Monoclinic BiMn2VO7 from first principles

The starting structure is that of Mn2V2O7 (C2/m), with 1/2 of the V replaced by Bi in one ordered arrangement.

Structure relaxed by PBE in the program VASP. Also run on that structure: the hybrid PBE0 (VASP) and local-orbital PBE+U (GPAW; U = 3.9 eV on Mn 3d, U = 3.25 eV on V 3d).

Computing times, on virtual CPUs of a shared server
Method | k-points | One run
PBE (VASP) | 5×5×5 | not given
PBE+U (GPAW) | 5×5×5 | 21 min on 4 CPUs
LAK (VASP) | 5×5×5 | not given
PBE0 (VASP) | 3×3×3 | not given
One run is the wall time to compute the 11-atom cell from scratch, at fixed geometry with those k-points, plus any analysis of its bands, orbitals and charges, which differs between methods.

Spin-orbit coupling is left out of the properties listed below, though the crystal holds Bi. The formation energy's elemental references include antiferromagnetic fcc Mn. The spins were started parallel, and another order may lie lower.

The crystal is monoclinic (Cm). Its primitive cell in fractional coordinates:
a, b, c = 5.119, 5.119, 5.404 Å; α, β, γ = 98.62°, 98.62°, 88.18°
O 0.4257 0.4257 0.2352
O 0.1834 0.5493 0.683
O 0.4932 0.9248 0.1786
O 0.5493 0.1834 0.683
O 0.9248 0.4932 0.1786
O 0.0421 0.0421 0.4329
O 0.9455 0.9455 0.9402
V 0.2841 0.2841 0.4842
Mn 0.1868 0.699 0.0802
Mn 0.699 0.1868 0.0802
Bi 0.766 0.766 0.524

Mn has 5 O at 1.90 to 2.17 Å; V has 4 O at 1.72 to 1.87 Å; Bi has 7 O at 2.19 to 2.66 Å.

Property | Method and value
Band gap (eV) | PBE gives 0.63, PBE0 gives 2.85, PBE+U gives 1.02
Formation energy (eV/atom) | PBE gives −1.765
Spin moment per atom (μB) | PBE gives 0.73, PBE0 gives 0.73, PBE+U gives 0.73
Volume per atom (Å³) | PBE gives 12.58
Harmonic-mean electron mass (m_e) | PBE gives 0.979

In PBE the valence edge is mainly Mn d and O p; the conduction edge is mainly Mn d and O p.

At 0 K, the machine-learned potential MACE-MPA-0 finds no imaginary vibration at the zone centre.